Relaxed structures: Al7N4P3

In Al7N4P3, one P atom in 6 (site 3 of 3) was replaced by O or Se. All runs used one cell of 28 atoms, in which the atoms and the lattice relaxed.

Al7N4P3 (Cm), relaxed in r2SCAN:
{"group": "Cm", "cell": {"a": 14.489, "b": 3.404, "c": 8.407, "beta": 109.89}, "sites": [["Al", "2a", 0.0063, 0, 0.9869], ["Al", "2a", 0.0561, 0.5, 0.7207], ["Al", "2a", 0.1398, 0, 0.4189], ["Al", "2a", 0.209, 0.5, 0.0803], ["Al", "2a", 0.3161, 0, 0.8843], ["Al", "2a", 0.3733, 0.5, 0.6065], ["Al", "2a", 0.3891, 0, 0.3053], ["N", "2a", 0.0683, 0.5, 0.9565], ["N", "2a", 0.2777, 0, 0.0811], ["N", "2a", 0.3735, 0.5, 0.8345], ["N", "2a", 0.4258, 0, 0.5638], ["P", "2a", 0.1541, 0, 0.6946], ["P", "2a", 0.2304, 0.5, 0.3691], ["P", "2a", 0.4807, 0.5, 0.2475]]}

Al7N4P3 (Cm), relaxed in PBEsol:
{"group": "Cm", "cell": {"a": 14.407, "b": 3.4, "c": 8.407, "beta": 109.52}, "sites": [["Al", "2a", 0.0071, 0, 0.9883], ["Al", "2a", 0.0562, 0.5, 0.7203], ["Al", "2a", 0.1392, 0, 0.4174], ["Al", "2a", 0.2088, 0.5, 0.0767], ["Al", "2a", 0.318, 0, 0.8858], ["Al", "2a", 0.3733, 0.5, 0.608], ["Al", "2a", 0.3856, 0, 0.3069], ["N", "2a", 0.0682, 0.5, 0.9565], ["N", "2a", 0.2771, 0, 0.0798], ["N", "2a", 0.3741, 0.5, 0.8359], ["N", "2a", 0.4253, 0, 0.5649], ["P", "2a", 0.1559, 0, 0.695], ["P", "2a", 0.232, 0.5, 0.3669], ["P", "2a", 0.4791, 0.5, 0.2477]]}

Al7N4P3 (Cm), relaxed in r2SCAN+D4:
{"group": "Cm", "cell": {"a": 14.425, "b": 3.394, "c": 8.385, "beta": 109.78}, "sites": [["Al", "2a", 0.0064, 0, 0.9873], ["Al", "2a", 0.0561, 0.5, 0.7207], ["Al", "2a", 0.1397, 0, 0.4184], ["Al", "2a", 0.209, 0.5, 0.0796], ["Al", "2a", 0.3164, 0, 0.8844], ["Al", "2a", 0.3733, 0.5, 0.6069], ["Al", "2a", 0.3882, 0, 0.3057], ["N", "2a", 0.0683, 0.5, 0.9566], ["N", "2a", 0.2775, 0, 0.0806], ["N", "2a", 0.3735, 0.5, 0.8348], ["N", "2a", 0.4257, 0, 0.5641], ["P", "2a", 0.1545, 0, 0.6944], ["P", "2a", 0.2308, 0.5, 0.3686], ["P", "2a", 0.4804, 0.5, 0.2477]]}

Se substituting for P (site 3 of 3) in Al7N4P3 (Cm), 1 in 6, relaxed in r2SCAN:
28
Lattice="0.0005 -6.7974 0.002 7.349 -1.6999 0.073 -3.0173 -3.4008 7.8434" pbc="T T T"
Al 7.199 -5.101 0.166
Al 7.192 -8.496 0.263
N 6.196 -6.772 0.397
N 6.202 -3.426 0.39
Al 2.305 -5.095 0.861
Al 2.353 -1.699 0.901
N 1.429 -6.782 1.306
N 1.359 -3.414 1.307
Al 5.762 -6.971 2.246
Al 5.765 -3.228 2.24
P 4.086 -8.503 2.449
Se 4.228 -5.095 2.461
Al 0.63 -6.798 3.067
Al 0.681 -3.399 3.117
N -0.235 -8.529 3.474
N -0.237 -5.068 3.477
Al 3.553 -8.492 4.633
Al 3.525 -5.109 4.71
P 2.067 -6.809 4.938
P 2.1 -3.392 4.967
Al -0.508 -8.516 5.474
Al -0.499 -5.082 5.475
P -1.981 -6.795 5.912
P -2.013 -3.405 5.967
Al 1.509 -10.197 7.234
N 0.493 -8.495 7.236
Al 1.515 -6.8 7.211
N 0.5 -5.102 7.215

Se substituting for P (site 3 of 3) in Al7N4P3 (Cm), 1 in 6, relaxed in PBEsol:
28
Lattice="0.0012 -6.7811 0.0046 7.284 -1.6966 0.0988 -2.9637 -3.3953 7.875" pbc="T T T"
Al 7.126 -8.48 0.225
Al 7.129 -5.086 0.192
N 6.151 -6.77 0.442
N 6.153 -3.405 0.437
Al 2.233 -5.084 0.828
Al 2.309 -1.697 0.897
N 1.377 -6.773 1.308
N 1.354 -3.399 1.306
Al 5.685 -6.891 2.293
Al 5.682 -3.287 2.287
P 4.059 -8.48 2.465
Se 4.108 -5.089 2.496
Al 0.685 -6.785 3.101
Al 0.689 -3.391 3.109
N -0.222 -8.488 3.466
N -0.218 -5.079 3.47
Al 3.57 -8.481 4.677
Al 3.507 -5.089 4.794
P 2.053 -6.809 5.006
P 2.056 -3.371 5.008
Al -0.397 -8.484 5.491
Al -0.413 -5.086 5.49
P -1.915 -6.79 5.958
P -1.924 -3.391 5.975
Al 1.524 -10.18 7.305
N 0.534 -8.48 7.296
Al 1.525 -6.781 7.298
N 0.528 -5.09 7.266

Se substituting for P (site 3 of 3) in Al7N4P3 (Cm), 1 in 6, relaxed in r2SCAN+D4:
28
Lattice="0.0008 -6.7759 0.002 7.3205 -1.6949 0.0766 -3.0014 -3.39 7.8214" pbc="T T T"
Al 7.171 -5.086 0.166
Al 7.164 -8.469 0.264
N 6.173 -6.751 0.397
N 6.179 -3.416 0.39
Al 2.295 -5.079 0.86
Al 2.34 -1.694 0.899
N 1.425 -6.76 1.302
N 1.354 -3.403 1.303
Al 5.739 -6.952 2.243
Al 5.742 -3.217 2.238
P 4.064 -8.477 2.445
Se 4.209 -5.08 2.458
Al 0.627 -6.777 3.056
Al 0.679 -3.388 3.106
N -0.232 -8.502 3.464
N -0.234 -5.051 3.466
Al 3.541 -8.465 4.627
Al 3.516 -5.093 4.704
P 2.055 -6.786 4.927
P 2.088 -3.382 4.957
Al -0.492 -8.488 5.458
Al -0.482 -5.067 5.458
P -1.965 -6.774 5.895
P -1.994 -3.394 5.951
Al 1.506 -10.165 7.22
N 0.498 -8.468 7.22
Al 1.513 -6.778 7.197
N 0.504 -5.086 7.199
